Relaxed structures: Sc3Zn4Al2

Films of Sc3Zn4Al2 with (001) faces were cut to different thicknesses. Each has the bulk's composition, and bare surfaces. Indices refer to the conventional cell of the ordered crystal (C2/m). On the hexagonal axes of the simpler crystal in which Al and Zn aren't told apart, (001) is of the type {10-11}. The in-plane lattice was held at the bulk's, and all atoms relaxed.

The (001) surface of Sc3Zn4Al2 (C2/m), 7.3 Å film, relaxed in r2SCAN:
9
Lattice="5.4127 0.0085 0 -1.7427 3.97 0 0 0 18.9072" pbc="T T F"
Zn 1.272 2.926 6.822
Sc 3.791 1.664 7.036
Al 1.087 0.477 7.399
Zn 3.026 3.696 9.142
Sc 0.264 2.483 9.454
Zn 2.914 1.279 9.765
Al 1.183 0.519 11.508
Sc 2.149 3.311 11.871
Zn -0.744 2.041 12.085

The (001) surface of Sc3Zn4Al2 (C2/m), 7.3 Å film, relaxed in PBEsol:
9
Lattice="5.3726 0 0 -1.736 3.9547 0 0 0 18.9072" pbc="T T F"
Zn 1.3 2.929 6.862
Sc 3.787 1.662 7.058
Al 1.094 0.48 7.422
Zn 2.993 3.672 9.138
Sc 0.258 2.472 9.454
Zn 2.896 1.271 9.769
Al 1.158 0.508 11.485
Sc 2.102 3.281 11.85
Zn -0.784 2.014 12.046

The (001) surface of Sc3Zn4Al2 (C2/m), 21.8 Å film, relaxed in r2SCAN:
27
Lattice="5.4127 0.0085 0 -1.7427 3.97 0 0 0 33.4499" pbc="T T F"
Zn 1.13 2.864 6.81
Sc 3.695 1.622 6.917
Al 0.996 0.437 7.374
Zn 2.798 3.596 8.899
Zn 2.702 1.186 9.55
Sc 0.015 2.374 9.463
Al 1.217 0.534 11.478
Sc 2.176 3.323 11.736
Zn -0.475 2.159 12.427
Zn 2.952 1.296 13.669
Sc 0.321 0.141 14.319
Al 1.308 2.942 14.67
Zn -0.346 2.216 16.458
Sc 2.27 0.997 16.725
Zn 3.144 3.748 16.992
Al 1.49 3.021 18.779
Sc 4.219 1.852 19.131
Zn 1.588 0.697 19.781
Zn 3.273 3.804 21.023
Sc 0.622 2.641 21.714
Al 3.324 1.459 21.972
Zn 1.838 0.807 23.9
Sc 2.783 3.589 23.987
Zn 0 2.367 24.551
Al 3.544 1.556 26.076
Sc 0.845 0.371 26.533
Zn 1.668 3.1 26.64

The (001) surface of Sc3Zn4Al2 (C2/m), 21.8 Å film, relaxed in PBEsol:
27
Lattice="5.3726 0 0 -1.736 3.9547 0 0 0 33.4499" pbc="T T F"
Zn 1.172 2.873 6.907
Sc 3.709 1.628 7.016
Al 1.023 0.449 7.458
Zn 2.816 3.595 8.991
Sc 0.057 2.383 9.53
Zn 2.731 1.199 9.641
Al 1.219 0.535 11.525
Sc 2.169 3.31 11.792
Zn -0.476 2.149 12.452
Zn 2.953 1.296 13.725
Sc 0.327 0.144 14.34
Al 1.298 2.928 14.69
Zn -0.362 2.199 16.441
Sc 2.252 0.989 16.725
Zn 3.13 3.733 17.008
Al 1.47 3.004 18.76
Sc 4.177 1.833 19.11
Zn 1.551 0.681 19.725
Zn 3.244 3.782 20.998
Sc 0.599 2.621 21.658
Al 3.284 1.442 21.925
Zn 1.773 0.778 23.809
Sc 2.711 3.549 23.92
Zn -0.048 2.337 24.459
Al 3.481 1.528 25.992
Sc 0.795 0.349 26.434
Zn 1.595 3.059 26.543
